Relaxed structures: NbB2

In NbB2, every B atom was replaced by C or Ga. Each began in the structure of NbB2, and the atoms and the lattice relaxed within its symmetry.

NbC2 (P6/mmm), unstable to distortion according to a learned potential, relaxed in PBE (CP2K):
{"group": "P6/mmm", "cell": {"a": 3.203, "c": 3.105}, "sites": [["C", "2d", "1/3", "2/3", 0.5], ["Nb", "1a", 0, 0, 0]]}

NbGa2 (P6/mmm), unstable to distortion according to a learned potential, relaxed in r2SCAN (VASP):
{"group": "P6/mmm", "cell": {"a": 4.46, "c": 2.772}, "sites": [["Ga", "2d", "1/3", "2/3", 0.5], ["Nb", "1a", 0, 0, 0]]}

NbGa2 (P6/mmm), unstable to distortion according to a learned potential, relaxed in PBE (Quantum ESPRESSO):
{"group": "P6/mmm", "cell": {"a": 4.496, "c": 2.785}, "sites": [["Ga", "2d", "1/3", "2/3", 0.5], ["Nb", "1a", 0, 0, 0]]}

NbGa2 (P6/mmm), unstable to distortion according to a learned potential, relaxed in MS2 (VASP):
{"group": "P6/mmm", "cell": {"a": 4.433, "c": 2.772}, "sites": [["Ga", "2d", "1/3", "2/3", 0.5], ["Nb", "1a", 0, 0, 0]]}
